Relaxed structures: GaAs

Films of GaAs with (11-20) faces were cut to different thicknesses. Each has the bulk's composition, and bare surfaces. The in-plane lattice was held at the bulk's, and all atoms relaxed.

The (11-20) surface of GaAs (P63/mmc), 3.8 Å film, relaxed in PBE (GPAW):
8
Lattice="6.4715 0 0 0 6.5203 0 0 0 14.8822" pbc="T T F"
As 4.854 1.63 6.156
As 1.618 4.89 6.156
Ga 0 0 7.441
Ga 3.236 0 7.441
Ga 0 3.26 7.441
Ga 3.236 3.26 7.441
As 1.618 1.63 8.726
As 4.854 4.89 8.726

The (11-20) surface of GaAs (P63/mmc), 5.6 Å film, relaxed in PBE (GPAW):
12
Lattice="6.4715 0 0 0 6.5203 0 0 0 16.7645" pbc="T T F"
As 4.854 1.445 6.164
As 1.618 5.075 6.164
Ga 0 3.26 6.714
Ga 3.236 3.26 6.714
Ga 0 0 8.382
Ga 3.236 0 8.382
As 1.618 2.043 8.382
As 4.854 4.478 8.382
Ga 3.236 3.26 10.05
Ga 0 3.26 10.05
As 4.854 1.445 10.6
As 1.618 5.075 10.6

The (11-20) surface of GaAs (P63/mmc), 7.5 Å film, relaxed in PBE (GPAW):
16
Lattice="6.4715 0 0 0 6.5203 0 0 0 18.6467" pbc="T T F"
As 4.854 1.63 5.82
As 1.618 4.89 5.82
Ga 0 0 7.154
Ga 3.236 0 7.154
Ga 0 3.26 7.154
Ga 3.236 3.26 7.154
As 1.618 1.63 8.5
As 4.854 4.89 8.5
As 4.854 1.63 10.147
As 1.618 4.89 10.147
Ga 0 0 11.492
Ga 3.236 0 11.492
Ga 0 3.26 11.493
Ga 3.236 3.26 11.492
As 1.618 1.63 12.827
As 4.854 4.89 12.827
